Monoclinic Ga5AlSb4As2 from first principles

Ga5AlSb4As2 was built from Ga5AlP4As2 (Cm; itself made from GaP by substitution) by replacing P by Sb.

VASP relaxed the cell in r2SCAN, with PBE PAW potentials (Al, Ga_d, As, Sb), a 520 eV cutoff, Gaussian smearing of 0.1 eV. That geometry also served for the hybrid HSE06 (VASP). A copy was also relaxed with PBEsol (VASP).

Computing times, on virtual CPUs of a shared Intel Xeon server
Method | k-points | One run
r2SCAN (VASP) | 7×4×7 | 4 min on 8 CPUs
PBEsol (VASP) | 7×4×7 | 4 min on 4 CPUs
TPSS (VASP) | 7×4×7 | 7.6 min on 4 CPUs
HSE06 (VASP) | 4×2×4 | 17 min on 16 CPUs
One run is the wall time to compute the 12-atom cell from scratch, at fixed geometry with those k-points, plus any analysis of its bands, orbitals and charges, which differs between methods.

Spin-orbit coupling is left out of the properties listed below, though the crystal holds Sb.

The crystal is monoclinic (Cm). Its primitive cell in POSCAR format:
Ga5AlSb4As2
1.0
0 4.2402 0
-1.9447 0 8.2495
9.2084 -2.1201 -0.0068
Al Sb Ga As
1 4 5 2
Direct
0.9985 0.4832 0.997
0.5808 0.0501 0.1615
0.2503 0.8793 0.5005
0.916 0.7049 0.8319
0.5867 0.5339 0.1734
0.9933 0.0125 0.9865
0.6637 0.8363 0.3274
0.3292 0.6539 0.6584
0.6776 0.3341 0.3552
0.3369 0.1783 0.6737
0.2538 0.3719 0.5076
0.9134 0.2116 0.8268

Al has 1 As at 2.47 and 3 Sb at 2.65 to 2.67 Å.

At 0 K, the machine-learned potential PET-OMat-S finds no imaginary vibration in a supercell of 24 atoms.

Band gap (eV): r2SCAN gives 0.38, HSE06 gives 0.79, PBEsol gives 0.00
Formation energy (eV/atom): r2SCAN gives −0.292, PBEsol gives −0.168
Volume per atom (Å³): r2SCAN gives 26.84, PBEsol gives 26.64
Harmonic-mean electron mass (m_e): r2SCAN gives 0.037
Harmonic-mean hole mass (m_e): r2SCAN gives 0.08

In r2SCAN the valence edge is mainly Sb p; the conduction edge is mainly Ga s and Sb s.